Relaxed structures: Ga2LuAlO6

In Ga2LuAlO6, every Ga atom was replaced by Sc, La or Bi. Each began in the structure of Ga2LuAlO6, and the atoms and the lattice relaxed within its symmetry.

Sc2LuAlO6 (R3), relaxed in PBE (VASP):
{"group": "R3", "cell": {"a": 5.331, "c": 13.95}, "sites": [["Al", "3a", 0, 0, 0.149], ["Lu", "3a", 0, 0, 0.8647], ["O", "9b", 0.036, 0.4054, 0.9113], ["O", "9b", 0.0373, 0.7036, 0.7486], ["Sc", "3a", 0, 0, 0.3607], ["Sc", "3a", 0, 0, 0.646]]}

Sc2LuAlO6 (R3), held on the lattice of Ga2LuAlO6, relaxed in PBE (VASP):
{"group": "R3", "cell": {"a": 5.186, "c": 13.582}, "sites": [["Al", "3a", 0, 0, 0.1492], ["Lu", "3a", 0, 0, 0.8685], ["O", "9b", 0.0344, 0.4101, 0.9097], ["O", "9b", 0.0412, 0.7059, 0.7475], ["Sc", "3a", 0, 0, 0.3631], ["Sc", "3a", 0, 0, 0.6474]]}
